Computed properties of Mg4CdHgSe6 (P1)

This crystal was built from Mg2CdSe3 (Cc) by replacing 50% of the Cd by Hg in an ordered pattern.

We optimised the atoms and lattice with plane-wave HSE06 in VASP. For comparison we relaxed it with r2SCAN (VASP) and the machine-learned potential MACE-MPA-0+D3(BJ).

Computing times, on virtual CPUs of a shared Intel Xeon server
Method | k-points | One run
HSE06 (VASP) | 2×2×2 | 7.6 min on 2 CPUs
r2SCAN (VASP) | 5×5×4 | 3.7 min on 4 CPUs
MS0 (VASP) | 5×5×4 | 6.3 min on 2 CPUs
mBJ (VASP) | 5×5×4 | 7.6 min on 2 CPUs
HSE12 (VASP) | 2×2×2 | 3.2 min on 4 CPUs
MACE-MPA-0+D3(BJ) | n/a | under 1 s on 1 CPU
One run is the wall time to compute the 12-atom cell from scratch, at fixed geometry with those k-points, plus any analysis of its bands, orbitals and charges, which differs between methods. Semilocal runs correct the energies, forces and stresses of HSE06 (VASP) and HSE12 (VASP) for a coarse k-mesh, and a single run's time leaves them out.

Spin-orbit coupling is left out of the properties listed below, though the crystal holds Hg. The HSE06 k-mesh is coarse, which can put its gap about 0.05 eV off.

The crystal is triclinic (P1). Its primitive cell in extended XYZ format, in Å:
12
Lattice="3.6819 -6.3769 0.0002 3.6812 6.3765 -0.0002 -2.4684 -0.0001 6.9515" pbc="T T T"
Mg 1.217 -5.322 6.946
Mg 2.441 5.322 3.48
Mg 2.465 -3.206 3.48
Mg 1.229 3.205 6.946
Se 2.435 1.126 0.824
Se 1.204 -1.114 4.28
Se 1.195 3.258 4.373
Se 2.424 -3.271 0.903
Se 6.217 -1.062 0.906
Se 4.967 1.063 4.374
Hg 3.696 -1.091 0.002
Cd 2.461 1.09 3.481

Property | HSE06 | r2SCAN | MACE-MPA-0+D3(BJ)
Band gap (eV) | 2.48 | 2.02 | n/a
Formation energy (eV/atom) | −1.119 | −1.141 | −0.957
Volume per atom (Å³) | 27.20 | 27.14 | 27.10
Bulk modulus (GPa) | n/a | n/a | 48
Harmonic-mean electron mass (m_e) | 0.186 | 0.194 | n/a

In HSE06 the gap is direct; the valence edge is mainly Se p; the conduction edge is mainly Se s and Hg s. Local-orbital LDA in the program GPAW disagrees on the band gap, giving 1.27 eV. LDA in the program GPAW disagrees on the band gap, giving 1.34 eV.

At 0 K, MACE-MPA-0+D3(BJ) finds no imaginary vibration at the zone centre.